Relaxed structures from a DFT study of Re on Mg's site in MgAl2O4 (Fd-3m)

They can include metastable forms and reference structures, such as a clean host or a free molecule. Learned potentials proposed many of the starting structures, and made any amorphous part.

A periodic cell (Al24Mg11O48Re, charge +2, atomic moments summing to 2.8 μB), relaxed in r2SCAN:
84
Lattice="-8.0847 -4.0424 4.0424 -4.0424 4.0424 8.0847 -4.0424 8.0847 -4.0424" pbc="T T T"
Al -4.037 5.942 -2.024
O -5.936 6.165 -1.926
O -5.914 7.976 -0.151
O -4.134 6.172 -0.131
Al -2.071 2.031 0.02
O -10.063 3.822 -0.034
Al -8.023 4.023 0.005
Al -6.048 6.057 -0.02
O -3.933 1.913 0.129
O -6.158 4.155 0.104
O -7.987 5.944 0.096
Mg -7.066 1.016 1.026
Re -11.116 5.046 1.006
Mg -7.065 9.089 0.986
O -3.94 0.118 1.916
O -10.209 1.853 1.913
O -2.099 1.892 1.913
O -7.993 4.176 1.893
O -6.155 5.965 1.883
Al -2.079 -0.02 2.011
Al -4.044 2.033 2.034
Al -6.043 4.053 2.02
Al -8.025 6.079 1.996
O -10.071 6.273 2.047
O -8.177 -0.124 2.149
O -5.954 2.157 2.13
O -12.159 3.822 2.056
O -4.135 3.94 2.123
O -8.205 7.965 2.111
Mg -5.065 -0.984 3.036
Mg -9.107 3.038 3.015
Mg -5.027 7.047 3.022
O -9.973 -0.124 3.945
O -4.141 2.151 3.936
O -5.938 3.974 3.923
O -8.238 6.146 3.884
O -10.011 7.964 3.916
O -8.111 -1.81 4.012
Al -8.076 0.115 4.045
Al -6.054 2.072 4.037
Al -4.033 4.052 4.028
Al -8.093 8.047 4.028
O -6.17 0.167 4.15
Al -12.117 4.024 4.099
O -10.229 4.177 4.128
O -12.026 5.944 4.135
Al -10.125 6.079 4.097
O -7.972 9.938 4.15
O -7.971 1.974 4.15
O -6.173 8.118 4.155
Mg -11.096 1.016 5.055
Mg -7.069 5.072 5.052
Mg -11.136 9.088 5.056
O -7.967 8.118 5.948
O -7.972 0.167 5.952
O -6.171 1.972 5.951
O -12.017 4.155 5.964
O -3.912 4.167 5.978
O -10.239 5.965 5.967
Al -6.065 0.113 6.056
Al -8.084 2.072 6.067
Al -10.101 4.053 6.079
Al -12.142 6.056 6.074
Al -6.047 8.044 6.075
O -9.991 2.157 6.167
O -8.199 3.974 6.183
O -5.902 6.142 6.219
O -14.047 6.165 6.186
O -12.273 7.976 6.208
Mg -9.086 -0.984 7.056
Mg -5.034 3.03 7.088
Mg -9.1 7.047 7.094
O -8.185 2.15 7.98
O -9.998 3.94 7.987
O -12.252 6.171 7.987
Al -10.087 2.033 8.077
Al -8.092 4.052 8.088
Al -14.146 5.942 8.086
O -10.205 0.117 8.182
O -11.992 1.913 8.189
O -6.144 4.167 8.209
Al -10.111 -0.02 10.042
O -10.208 1.892 10.023
Al -12.101 2.031 10.051

A periodic cell (Al24Mg11O48Re, charge +4, atomic moments summing to 1 μB), relaxed in r2SCAN:
84
Lattice="-8.0847 -4.0424 4.0424 -4.0424 4.0424 8.0847 -4.0424 8.0847 -4.0424" pbc="T T T"
Al -4.041 5.896 -1.986
Al -6.073 7.995 -2.018
O -5.932 6.145 -1.896
Al -2.025 1.997 -0.083
O -4.135 6.167 -0.088
O -5.904 7.999 -0.133
Al -7.976 4.074 0.02
Al -6.035 6.065 0.006
O -10.422 4.08 0.071
O -6.144 4.16 0.122
O -7.983 5.966 0.112
O -3.838 1.918 0.217
Mg -7.152 1.025 0.972
Mg -7.092 9.096 1.005
Re -11.444 5.194 1.159
O -10.24 1.84 1.927
O -8.022 4.202 1.892
O -6.151 5.966 1.897
O -3.852 0.183 1.953
Al -4.266 2.005 2.021
Al -6.069 4.064 2.022
O -10.188 6.073 2.012
Al -7.984 6.072 2.007
O -8.207 -0.128 2.11
O -6.057 2.15 2.111
O -12.102 3.769 2.144
O -4.133 3.876 2.093
O -8.273 7.926 2.094
Mg -5.063 -0.989 3.01
Mg -9.151 3.064 3.017
Mg -5.057 7.06 3.04
O -8.059 -1.925 3.771
O -9.948 -0.174 3.949
O -4.153 2.122 3.881
O -5.946 3.96 3.89
O -8.286 6.139 3.873
O -10.065 7.917 3.881
Al -8.087 0.146 3.989
Al -6.099 2.078 4.033
Al -4.035 4.039 3.99
Al -8.127 8.037 4.034
O -6.19 0.149 4.133
O -7.999 1.987 4.142
O -6.219 8.137 4.138
Al -12.126 4.017 4.206
O -10.244 4.19 4.203
O -12.025 5.955 4.217
Al -10.132 6.071 4.239
O -8.032 9.924 4.175
Mg -7.089 5.048 5.016
Mg -11.075 0.995 5.067
Mg -11.141 9.076 5.076
O -9.361 -2.34 5.759
O -7.953 0.142 5.907
O -6.182 1.986 5.925
O -3.943 4.165 5.896
Al -6.079 0.168 6.04
O -12.037 4.195 6.049
Al -6.064 8.032 6.049
O -7.986 8.093 5.958
Al -8.097 2.087 6.054
Al -10.106 4.063 6.134
O -10.262 5.992 6.069
Al -12.195 6.091 6.137
O -9.985 2.166 6.175
O -8.197 3.993 6.203
O -5.926 6.137 6.153
O -14.123 6.232 6.246
O -12.339 8.02 6.263
Mg -5.018 3.023 7.042
Mg -9.001 -0.933 7.122
Mg -9.056 7.035 7.161
O -8.172 2.139 7.975
O -9.966 3.963 8.025
O -12.372 6.276 8.042
O -10.213 0.101 8.148
O -11.989 1.906 8.122
Al -10.08 2.036 8.061
Al -8.056 4.026 8.088
Al -14.232 5.972 8.119
O -6.122 4.129 8.198
Al -12.108 2.025 9.949
Al -10.161 0.026 10.014
O -10.206 1.912 9.955

A periodic cell (Al24Mg11O48Re, charge +5), relaxed in HSE06:
84
Lattice="-8.0847 -4.0424 4.0424 -4.0424 4.0424 8.0847 -4.0424 8.0847 -4.0424" pbc="T T T"
Al -4.032 5.863 -1.982
Al -6.109 7.99 -2.017
O -5.907 6.155 -1.906
Al -2.059 1.99 -0.08
O -4.121 6.178 -0.098
O -5.885 8.003 -0.15
Al -7.945 4.077 0.011
Al -6.018 6.068 -0.001
O -10.486 4.144 0.138
O -6.134 4.166 0.115
O -7.975 5.97 0.104
O -3.846 1.912 0.222
Mg -7.155 1.024 0.978
Mg -7.097 9.091 0.992
Re -11.492 5.156 1.126
O -10.236 1.834 1.915
O -8.025 4.215 1.876
O -6.138 5.969 1.886
O -3.863 0.182 1.956
Al -4.274 2.008 2.027
Al -6.06 4.067 2.021
O -10.325 6.06 2.006
Al -7.954 6.078 1.998
O -8.202 -0.14 2.122
O -6.061 2.158 2.109
O -12.041 3.805 2.14
O -4.137 3.876 2.087
O -8.289 7.917 2.086
Mg -5.077 -0.988 3.013
Mg -9.155 3.082 3.014
Mg -5.045 7.04 3.039
O -7.998 -1.934 3.812
O -4.158 2.126 3.881
O -5.944 3.973 3.887
O -8.303 6.13 3.857
O -10.068 7.918 3.879
O -9.932 -0.193 3.957
Al -8.085 0.192 3.995
Al -6.1 2.096 4.032
Al -4.039 4.034 3.976
Al -8.141 8.02 4.03
O -6.198 0.165 4.133
O -8.001 2.013 4.14
O -6.221 8.096 4.141
Al -12.12 4.026 4.246
O -10.251 4.197 4.215
O -12.034 5.963 4.241
O -8.012 9.92 4.177
Al -10.144 6.073 4.259
Mg -7.094 5.05 5.017
Mg -11.067 0.993 5.07
Mg -11.138 9.081 5.075
O -9.33 -2.357 5.746
O -7.958 0.173 5.905
O -6.186 2.001 5.922
O -3.921 4.163 5.904
Al -6.089 0.193 6.038
O -7.977 8.074 5.96
Al -8.103 2.104 6.058
Al -10.103 4.068 6.146
O -12.04 4.199 6.068
O -10.267 5.996 6.08
Al -12.194 6.093 6.144
Al -6.056 8.013 6.058
O -9.986 2.177 6.175
O -8.199 4.004 6.214
O -5.907 6.119 6.173
O -14.126 6.229 6.251
O -12.346 8.021 6.265
Mg -5.014 3.015 7.035
Mg -8.977 -0.93 7.112
Mg -9.056 7.028 7.164
O -8.173 2.145 7.981
O -9.97 3.961 8.033
O -12.383 6.281 8.045
O -10.212 0.097 8.118
O -11.981 1.895 8.12
Al -10.077 2.042 8.052
Al -8.068 4.023 8.092
Al -14.215 5.885 8.102
O -6.11 4.128 8.209
Al -10.143 0.006 9.938
Al -12.102 2.023 9.928
O -10.208 1.892 9.958

A periodic cell (Al24Mg11O48Re, charge +4, net moment 1 μB), relaxed in HSE06:
84
Lattice="-8.0847 -4.0424 4.0424 -4.0424 4.0424 8.0847 -4.0424 8.0847 -4.0424" pbc="T T T"
Al -4.037 5.894 -1.988
Al -6.067 7.998 -2.017
O -5.928 6.147 -1.895
Al -2.018 1.997 -0.08
O -4.134 6.17 -0.088
O -5.899 7.998 -0.131
Al -7.974 4.077 0.018
Al -6.029 6.067 0.004
O -10.465 4.09 0.081
O -6.146 4.16 0.123
O -7.978 5.966 0.113
O -3.832 1.919 0.218
Mg -7.154 1.023 0.971
Mg -7.094 9.095 1.003
Re -11.467 5.189 1.156
O -10.239 1.838 1.925
O -8.016 4.205 1.89
O -6.147 5.966 1.899
O -3.847 0.182 1.956
Al -4.26 2.005 2.023
Al -6.064 4.064 2.024
O -10.232 6.056 1.996
Al -7.974 6.073 2.005
O -8.206 -0.128 2.112
O -6.051 2.148 2.107
O -12.096 3.768 2.128
O -4.134 3.876 2.094
O -8.281 7.921 2.091
Mg -5.064 -0.99 3.013
Mg -9.152 3.069 3.015
Mg -5.053 7.059 3.044
O -8.055 -1.943 3.772
O -9.945 -0.173 3.949
O -4.155 2.121 3.881
O -5.947 3.961 3.889
O -8.292 6.137 3.869
O -10.066 7.915 3.88
Al -8.088 0.147 3.99
Al -6.099 2.081 4.03
Al -4.035 4.036 3.988
Al -8.131 8.035 4.033
O -6.193 0.155 4.133
O -7.998 1.989 4.14
O -6.221 8.137 4.136
Al -12.124 4.02 4.208
O -10.245 4.191 4.208
O -12.026 5.959 4.228
Al -10.138 6.071 4.246
O -8.034 9.916 4.171
Mg -7.089 5.05 5.017
Mg -11.074 0.994 5.067
Mg -11.139 9.077 5.076
O -9.338 -2.345 5.754
O -7.954 0.154 5.908
O -6.181 1.988 5.924
O -3.942 4.163 5.886
Al -6.084 0.172 6.039
O -12.036 4.195 6.05
Al -6.062 8.032 6.05
O -7.986 8.092 5.959
Al -8.1 2.091 6.055
Al -10.104 4.064 6.139
O -10.261 5.994 6.072
Al -12.199 6.092 6.14
O -9.985 2.168 6.177
O -8.197 3.994 6.204
O -5.926 6.138 6.156
O -14.123 6.231 6.246
O -12.34 8.021 6.265
Mg -5.013 3.024 7.041
Mg -8.994 -0.933 7.121
Mg -9.053 7.036 7.163
O -8.17 2.141 7.976
O -9.962 3.964 8.026
O -12.375 6.278 8.042
O -10.21 0.1 8.149
O -11.986 1.904 8.124
Al -10.077 2.036 8.062
Al -8.051 4.026 8.089
Al -14.237 5.969 8.118
O -6.122 4.128 8.199
Al -12.104 2.025 9.95
Al -10.162 0.025 10.012
O -10.205 1.91 9.953

A periodic cell (Al24Mg11O48Re, charge +3, net moment 2 μB), relaxed in HSE06:
84
Lattice="-8.0847 -4.0424 4.0424 -4.0424 4.0424 8.0847 -4.0424 8.0847 -4.0424" pbc="T T T"
Al -4.034 5.944 -2.024
O -5.909 6.199 -1.936
O -4.118 6.209 -0.155
O -5.912 7.992 -0.149
Al -2.12 2.009 0.001
O -10.056 3.982 -0.039
Al -7.98 4.05 -0.001
Al -6.034 6.076 -0.02
O -3.954 1.897 0.119
O -6.136 4.173 0.098
O -7.969 5.958 0.101
Mg -7.081 1.009 1.02
Re -11.12 5.058 1.004
Mg -7.072 9.094 1.002
O -3.953 0.114 1.904
O -10.217 1.89 1.907
O -2.111 1.893 1.896
O -7.978 4.175 1.889
O -6.133 5.963 1.882
Al -2.118 -0.001 2.013
Al -4.059 2.026 2.025
Al -6.033 4.041 2.018
Al -7.978 6.065 2.008
O -5.963 2.141 2.128
O -4.138 3.925 2.113
O -12.163 3.983 2.067
O -10.055 6.114 2.062
O -8.225 7.94 2.11
O -8.18 -0.153 2.162
Mg -5.056 -0.993 3.013
Mg -9.085 3.041 3.038
Mg -5.031 7.053 3.028
O -9.96 -0.153 3.942
O -4.152 2.131 3.928
O -5.943 3.952 3.918
O -8.234 6.146 3.89
O -10.013 7.939 3.897
O -8.136 -1.969 3.986
Al -8.083 0.108 4.039
Al -6.057 2.051 4.028
Al -4.043 4.034 4.014
Al -8.093 8.047 4.029
Al -12.124 4.05 4.143
O -10.233 4.176 4.145
Al -10.115 6.066 4.147
O -6.186 0.105 4.158
O -7.97 1.945 4.153
O -12.02 5.958 4.153
O -6.177 8.135 4.157
O -7.966 9.975 4.157
Mg -11.102 1.009 5.041
Mg -7.073 5.05 5.049
Mg -11.12 9.094 5.051
O -7.964 0.104 5.936
O -6.182 1.942 5.94
O -7.966 8.135 5.946
O -12.025 4.173 5.986
O -3.917 4.155 5.965
O -10.241 5.963 5.99
Al -6.068 0.106 6.054
Al -8.094 2.051 6.065
Al -10.104 4.041 6.09
Al -12.143 6.075 6.09
Al -6.049 8.042 6.073
O -9.994 2.141 6.16
O -8.204 3.953 6.18
O -5.914 6.139 6.208
O -14.059 6.199 6.213
O -12.272 7.992 6.211
Mg -9.109 -0.993 7.067
Mg -5.061 3.023 7.061
Mg -9.094 7.053 7.092
O -8.194 2.131 7.971
O -10.009 3.925 7.984
O -12.278 6.209 8.004
Al -10.097 2.026 8.063
Al -8.107 4.034 8.08
Al -14.147 5.946 8.089
O -10.218 0.114 8.169
O -12.003 1.897 8.168
O -6.157 4.156 8.206
Al -10.11 -0.001 10.004
O -10.226 1.893 10.011
Al -12.121 2.009 10.002

A periodic cell (Al24Mg11O48Re, charge +2, net moment 1 μB), relaxed in HSE06:
84
Lattice="-8.0847 -4.0424 4.0424 -4.0424 4.0424 8.0847 -4.0424 8.0847 -4.0424" pbc="T T T"
Al -4.036 5.985 -2.021
O -5.926 6.183 -1.925
O -10.018 3.945 -0.071
O -4.132 6.186 -0.134
O -5.925 7.983 -0.135
Al -2.08 2.023 0.003
Al -8.02 4.042 0.002
Al -6.044 6.069 -0.012
O -3.937 1.91 0.118
O -6.154 4.163 0.104
O -7.971 5.955 0.104
Mg -7.07 1.014 1.016
Re -11.132 5.051 0.999
Mg -7.068 9.094 1.003
O -3.932 0.117 1.907
O -10.214 1.897 1.908
O -2.109 1.902 1.903
O -7.976 4.167 1.898
O -6.152 5.963 1.894
Al -2.073 -0.003 2.015
Al -4.047 2.03 2.027
Al -6.042 4.045 2.022
Al -8.02 6.067 2.01
O -8.183 -0.125 2.147
O -5.954 2.141 2.132
O -12.193 3.941 2.104
O -4.14 3.933 2.125
O -10.022 6.158 2.096
O -8.208 7.96 2.118
Mg -5.046 -0.991 3.019
Mg -9.084 3.035 3.037
Mg -5.036 7.062 3.029
O -9.974 -0.125 3.938
O -4.146 2.136 3.933
O -5.942 3.949 3.926
O -8.218 6.159 3.904
O -10.004 7.959 3.913
O -8.162 -1.914 3.955
Al -8.082 0.08 4.038
Al -6.053 2.045 4.034
Al -4.04 4.043 4.03
Al -8.089 8.061 4.032
Al -12.12 4.041 4.103
O -10.224 4.166 4.145
O -12.017 5.955 4.149
Al -10.112 6.068 4.102
O -6.178 0.113 4.156
O -7.966 1.934 4.155
O -6.174 8.161 4.155
O -7.966 9.983 4.156
Mg -11.105 1.013 5.051
Mg -7.07 5.058 5.051
Mg -11.119 9.093 5.054
O -7.965 0.112 5.942
O -6.176 1.929 5.945
O -7.966 8.161 5.948
O -12.017 4.163 5.968
O -3.919 4.161 5.968
O -10.228 5.963 5.97
Al -6.062 0.072 6.059
Al -8.087 2.045 6.068
Al -10.1 4.046 6.079
Al -12.134 6.07 6.078
Al -6.05 8.06 6.071
O -9.989 2.142 6.167
O -8.195 3.949 6.179
O -14.047 6.183 6.195
O -5.924 6.157 6.197
O -12.256 7.983 6.197
Mg -9.103 -0.991 7.076
Mg -5.057 3.023 7.064
Mg -9.093 7.062 7.086
O -8.188 2.136 7.974
O -9.996 3.933 7.981
O -12.257 6.187 7.99
Al -10.094 2.03 8.074
Al -8.091 4.043 8.082
Al -14.143 5.987 8.086
O -10.214 0.117 8.189
O -12.004 1.91 8.184
O -6.152 4.16 8.203
O -10.218 1.903 10.01
Al -12.117 2.024 10.041
Al -10.107 -0.002 10.05

A periodic cell (Al24Mg11O48Re, charge +1), relaxed in HSE06:
84
Lattice="-8.0847 -4.0424 4.0424 -4.0424 4.0424 8.0847 -4.0424 8.0847 -4.0424" pbc="T T T"
Al -4.045 6.021 -2.02
O -5.95 6.173 -1.913
O -9.971 3.908 -0.132
O -4.15 6.174 -0.116
O -5.95 7.972 -0.114
Al -2.063 2.024 -0.008
Al -8.041 4.037 -0.007
Al -6.058 6.063 -0.004
O -3.939 1.907 0.11
O -6.162 4.153 0.109
O -7.979 5.949 0.11
Mg -7.07 1.009 1.007
Re -11.12 5.054 1.003
Mg -7.073 9.094 1.007
O -3.937 0.113 1.904
O -10.219 1.916 1.904
O -2.12 1.905 1.903
O -7.979 4.156 1.903
O -6.162 5.951 1.905
Al -2.059 -0.005 2.021
Al -4.045 2.023 2.021
Al -6.055 4.038 2.021
Al -8.042 6.066 2.022
O -8.196 -0.112 2.128
O -5.954 2.131 2.131
O -4.148 3.928 2.128
O -9.973 6.192 2.149
O -8.195 7.972 2.13
O -12.255 3.908 2.151
Mg -5.045 -1.004 3.02
Mg -9.087 3.027 3.036
Mg -5.048 7.069 3.029
O -8.218 -1.887 3.905
O -9.994 -0.112 3.926
O -4.151 2.129 3.93
O -5.95 3.933 3.929
O -8.196 6.171 3.926
O -9.993 7.971 3.927
Al -8.088 0.042 4.035
Al -6.059 2.025 4.036
Al -4.044 4.038 4.035
Al -8.085 8.079 4.038
Al -12.129 4.037 4.081
O -10.219 4.156 4.143
O -12.012 5.949 4.143
Al -10.1 6.066 4.081
O -6.177 0.099 4.152
O -7.97 1.918 4.153
O -6.174 8.182 4.15
O -7.969 10.001 4.153
Mg -7.073 5.05 5.05
Mg -11.115 9.094 5.049
Mg -11.115 1.009 5.052
O -7.97 0.099 5.946
O -6.176 1.916 5.946
O -7.972 8.182 5.948
O -12.014 4.153 5.961
O -3.927 4.155 5.96
O -10.217 5.951 5.961
Al -6.059 0.038 6.063
Al -8.087 2.025 6.063
Al -10.101 4.038 6.067
Al -12.127 6.063 6.065
Al -6.061 8.079 6.061
O -9.992 2.131 6.169
O -8.194 3.933 6.173
O -14.035 6.174 6.172
O -5.95 6.172 6.172
O -12.237 7.972 6.172
Mg -9.103 -1.003 7.077
Mg -5.06 3.024 7.063
Mg -9.094 7.07 7.074
O -8.193 2.129 7.971
O -9.995 3.927 7.974
O -12.238 6.174 7.972
Al -10.102 2.023 8.077
Al -8.088 4.038 8.079
Al -14.142 6.021 8.078
O -10.218 0.113 8.186
O -12.013 1.907 8.183
O -6.163 4.155 8.195
O -10.219 1.905 10.003
Al -10.101 -0.005 10.064
Al -12.13 2.024 10.06

A periodic cell (Al24Mg11O48Re, net moment 5 μB), relaxed in HSE06:
84
Lattice="-8.0847 -4.0424 4.0424 -4.0424 4.0424 8.0847 -4.0424 8.0847 -4.0424" pbc="T T T"
Al -4.063 6.022 -2.012
O -5.982 6.147 -1.9
O -9.926 3.855 -0.195
O -4.172 6.148 -0.091
O -5.981 7.956 -0.092
Al -2.066 2.027 -0.016
Al -8.055 4.023 -0.017
Al -6.074 6.052 0.003
O -3.954 1.902 0.109
O -6.171 4.14 0.111
O -7.977 5.939 0.115
Mg -7.066 1.006 1.002
Re -11.13 5.049 1.012
Mg -7.086 9.097 1.001
O -3.963 0.095 1.916
O -10.23 1.903 1.899
O -2.153 1.897 1.904
O -7.971 4.15 1.904
O -6.171 5.943 1.914
Al -2.074 -0.023 2.035
Al -4.058 2.012 2.022
Al -6.067 4.033 2.021
Al -8.055 6.071 2.031
O -8.21 -0.094 2.103
O -5.96 2.128 2.129
O -4.16 3.921 2.126
O -8.181 7.992 2.138
O -12.325 3.849 2.205
O -9.925 6.25 2.2
Mg -9.123 3.047 3.005
Mg -5.059 7.07 3.028
Mg -5.086 -1.039 3.052
O -8.275 -1.837 3.848
O -10.023 -0.096 3.918
O -4.162 2.128 3.925
O -5.955 3.93 3.926
O -8.182 6.18 3.946
O -9.99 7.991 3.946
Al -8.104 0.041 4.022
Al -6.07 2.028 4.038
Al -4.043 4.032 4.028
Al -8.087 8.085 4.041
O -7.985 1.931 4.142
Al -12.146 4.021 4.076
Al -10.097 6.071 4.072
O -6.177 8.186 4.145
O -6.185 0.124 4.153
O -10.224 4.15 4.157
O -12.012 5.938 4.152
O -7.974 9.989 4.155
Mg -7.08 5.038 5.046
Mg -11.128 9.096 5.041
Mg -11.124 1.005 5.062
O -7.974 0.125 5.941
O -3.928 4.15 5.931
O -6.173 1.933 5.954
O -12.017 4.14 5.958
O -10.214 5.943 5.957
O -7.983 8.184 5.951
Al -6.054 0.042 6.073
Al -8.089 2.028 6.057
Al -10.107 4.034 6.061
O -14.029 6.149 6.147
Al -12.125 6.053 6.055
O -5.977 6.178 6.15
O -12.22 7.956 6.147
Al -6.073 8.084 6.054
O -9.998 2.128 6.167
O -8.201 3.93 6.172
Mg -9.074 -1.04 7.041
Mg -5.036 3.054 7.091
Mg -9.101 7.069 7.07
O -8.202 2.128 7.965
O -10.001 3.922 7.968
O -12.221 6.15 7.957
Al -10.105 2.011 8.069
Al -8.099 4.032 8.083
Al -14.141 6.026 8.066
O -10.21 0.095 8.164
O -12.018 1.902 8.173
O -6.195 4.15 8.199
O -10.223 1.898 9.973
Al -10.093 -0.022 10.055
Al -12.143 2.028 10.06

A periodic cell (Al24Mg11O48Re, charge -1, net moment 4 μB), relaxed in HSE06:
84
Lattice="-8.0847 -4.0424 4.0424 -4.0424 4.0424 8.0847 -4.0424 8.0847 -4.0424" pbc="T T T"
Al -4.063 5.995 -1.981
Al -6.197 8.007 -1.962
O -5.992 6.108 -1.869
O -10.027 3.892 -0.17
O -4.176 6.114 -0.073
O -5.998 7.916 -0.07
Al -8.143 4.04 -0.009
Al -6.108 6.024 0.018
O -3.941 1.882 0.129
Al -1.965 1.88 0.131
O -6.222 4.126 0.112
O -8.027 5.938 0.113
Re -11.588 5.156 0.898
Mg -7.056 1.049 0.961
Mg -7.128 9.093 0.981
O -10.24 1.878 1.943
O -8.012 4.153 1.905
O -6.218 5.941 1.911
O -8.203 -0.028 2.042
O -4.069 0.049 1.958
O -2.284 1.824 2.036
Al -4.116 1.987 2.043
Al -6.096 4.048 2.017
Al -8.134 6.059 2.022
Al -10.063 -0.035 2.052
O -5.988 2.162 2.136
O -4.185 3.932 2.094
O -12.302 3.826 2.217
O -10.012 6.237 2.161
O -8.183 7.983 2.173
Mg -9.132 3.052 3.015
Mg -5.083 7.068 3.012
Mg -5.277 -1.091 3.102
O -7.324 -1.582 3.596
O -4.172 2.189 3.943
O -5.955 3.99 3.924
O -9.862 -0.208 3.982
Al -7.962 0.087 4.002
Al -4.021 4.05 3.991
Al -10.135 6.071 4.037
O -8.208 6.16 3.957
O -9.995 7.992 3.97
O -7.957 1.971 4.142
Al -6.038 2.118 4.091
Al -12.161 4.006 4.078
O -10.249 4.152 4.147
Al -8.088 8.062 4.067
O -6.036 0.313 4.224
O -12.044 5.93 4.151
O -6.188 8.161 4.177
O -7.991 9.964 4.192
Mg -11.079 0.94 5.026
Mg -11.17 9.109 5.04
Mg -7.043 5.087 5.101
O -7.925 0.161 5.931
O -3.891 4.167 5.897
O -6.158 2.018 6.008
Al -8.057 2.063 6.045
Al -10.112 4.043 6.038
O -12.034 4.139 5.953
O -10.242 5.947 5.952
O -7.946 8.136 6.002
Al -6.035 0.074 6.092
O -9.99 2.133 6.105
Al -12.153 6.05 6.052
O -12.245 7.937 6.149
O -8.215 3.963 6.16
O -14.058 6.132 6.151
O -5.823 6.121 6.259
Mg -9.059 -1.077 6.953
Mg -5.005 3.129 7.143
Mg -9.119 7.045 7.097
O -8.213 2.112 7.907
O -10.025 3.923 7.929
Al -10.08 1.966 7.977
O -12.27 6.167 7.96
O -10.209 0.05 8.074
O -12 1.911 8.127
Al -8.155 4.01 8.108
Al -14.175 6.048 8.087
O -6.323 4.015 8.27
O -10.086 1.833 9.783
Al -10.092 -0.036 10.025
Al -12.008 2.055 10.011

A periodic cell (Al24Mg11O48Re, charge -2, net moment 3 μB), relaxed in HSE06:
84
Lattice="-8.0847 -4.0424 4.0424 -4.0424 4.0424 8.0847 -4.0424 8.0847 -4.0424" pbc="T T T"
Al -4.067 6.004 -1.99
O -6.004 6.097 -1.865
O -9.971 3.894 -0.169
O -4.179 6.116 -0.072
O -6.01 7.913 -0.06
Al -8.134 4.04 -0.009
Al -6.106 6.024 0.021
O -3.965 1.88 0.129
Al -1.997 1.881 0.128
O -6.212 4.125 0.115
O -8.009 5.939 0.114
Re -11.774 5.185 0.863
Mg -7.056 1.037 0.971
Mg -7.125 9.111 0.982
O -10.239 1.888 1.942
O -7.993 4.15 1.911
O -6.207 5.942 1.916
O -8.212 -0.023 2.043
O -4.114 0.036 1.97
Al -6.094 4.047 2.022
Al -8.125 6.062 2.023
Al -2.184 -0.084 2.086
Al -10.062 -0.028 2.05
O -2.34 1.804 2.061
Al -4.142 1.972 2.051
O -5.999 2.161 2.141
O -4.191 3.928 2.087
Al -10.062 8.153 2.055
O -12.34 3.812 2.231
O -9.957 6.236 2.161
O -8.159 7.992 2.177
Mg -9.127 3.054 3.01
Mg -5.079 7.071 3.02
Mg -5.303 -1.117 3.129
O -7.312 -1.56 3.575
O -4.182 2.185 3.941
O -5.951 3.992 3.92
O -9.884 -0.18 3.973
Al -7.97 0.077 4.027
Al -3.999 4.039 3.976
Al -10.129 6.065 4.012
O -8.188 6.164 3.968
O -9.985 7.989 3.971
O -7.95 1.981 4.146
Al -6.036 2.124 4.116
Al -12.166 4.015 4.07
O -10.247 4.147 4.141
Al -8.076 8.064 4.066
O -6.03 0.32 4.24
O -12.037 5.929 4.169
O -6.177 8.172 4.178
O -7.984 9.947 4.192
Mg -11.085 0.947 5.03
Mg -11.168 9.111 5.021
Mg -7.042 5.076 5.101
O -3.871 4.149 5.842
O -7.907 0.212 5.948
O -10.231 5.939 5.945
O -6.131 2.052 6.028
Al -10.115 4.039 6.033
O -12.033 4.133 5.951
O -7.946 8.141 6.004
O -9.991 2.138 6.099
Al -8.037 2.077 6.054
Al -12.141 6.051 6.051
O -12.22 7.933 6.14
O -8.223 3.966 6.161
O -14.046 6.133 6.153
O -5.843 6.132 6.234
Mg -9.001 -1.138 6.869
Mg -9.121 7.047 7.087
Mg -4.948 3.215 7.204
O -8.225 2.113 7.908
O -10.039 3.917 7.925
O -10.182 0.031 8.038
Al -10.079 1.941 7.969
O -12.246 6.156 7.955
O -11.993 1.906 8.12
Al -8.183 4.002 8.121
Al -14.168 6.075 8.091
O -6.381 3.989 8.288
O -10.08 1.818 9.776
Al -10.076 -0.039 10.033
Al -12.016 2.029 10.024

A periodic cell (Al24Mg11O48Re, charge -3, net moment 2 μB), relaxed in HSE06:
84
Lattice="-8.0847 -4.0424 4.0424 -4.0424 4.0424 8.0847 -4.0424 8.0847 -4.0424" pbc="T T T"
Al -4.04 6.081 -2.029
Al -6.097 8.05 -1.997
O -5.968 6.131 -1.915
O -9.954 3.88 -0.161
O -4.154 6.141 -0.095
O -5.981 7.943 -0.084
Al -2.048 1.936 -0.002
Al -8.075 4.023 -0.025
O -6.119 4.151 0.05
Al -6.057 6.04 -0.024
O -3.951 1.899 0.128
O -7.926 5.914 0.098
Re -11.118 5.866 1.004
Mg -7.132 9.092 0.996
Mg -7.093 1.029 1.102
O -7.812 4.059 1.845
O -10.201 1.9 1.921
O -2.182 1.861 1.918
O -6.149 5.951 1.893
Al -10.091 -0.02 2.031
O -4.019 0.083 2.003
Al -4.046 1.99 2.04
Al -5.986 4.049 1.95
Al -8.056 5.991 2.018
O -5.906 2.195 2.085
O -4.095 3.956 2.077
O -8.239 7.907 2.108
O -8.179 -0.187 2.176
O -12.284 3.88 2.169
O -9.74 5.448 2.382
Mg -9.197 3.265 2.926
Mg -5.073 7.054 3.058
Mg -5.237 -1.08 3.208
O -8.452 -2.658 3.67
O -9.946 -0.187 3.943
O -4.113 2.184 3.892
O -5.893 4.024 3.876
O -10.014 7.907 3.883
Al -6.065 2.203 4.048
Al -12.148 4.023 4.047
Al -3.94 4.032 3.959
O -8.129 6.198 3.993
Al -8.099 8.072 4.023
Al -7.988 0.054 4.135
O -6.101 0.448 4.067
O -8.003 2.109 4.12
Al -10.104 5.991 4.066
O -7.985 9.985 4.138
O -12.025 5.914 4.197
O -6.172 8.212 4.152
O -10.278 4.059 4.31
Mg -11.02 1.029 5.029
Mg -7.074 5.014 5.048
Mg -11.126 9.092 4.99
O -3.856 4.049 5.782
Al -6.159 0.062 5.964
O -8.056 0.448 6.022
O -6.143 2.102 5.979
O -12.072 4.151 6.004
O -10.229 5.951 5.973
Al -14.119 8.05 6.026
O -7.971 8.212 5.95
Al -8.075 2.203 6.057
Al -10.172 4.049 6.137
Al -12.146 6.04 6.065
O -6.017 6.19 6.105
O -12.207 7.944 6.141
O -10.037 2.195 6.216
O -8.247 4.024 6.23
O -14.038 6.131 6.155
Mg -8.914 -1.08 6.886
Mg -9.064 7.054 7.049
Mg -4.946 3.266 7.176
O -8.231 2.184 8.009
O -10.046 3.956 8.028
O -12.218 6.141 7.968
O -10.12 0.082 8.103
Al -10.083 1.99 8.076
Al -14.151 6.08 8.082
O -11.995 1.898 8.171
Al -8.163 4.032 8.182
O -6.341 4.049 8.267
O -10.205 1.861 9.941
Al -12.124 1.936 10.074
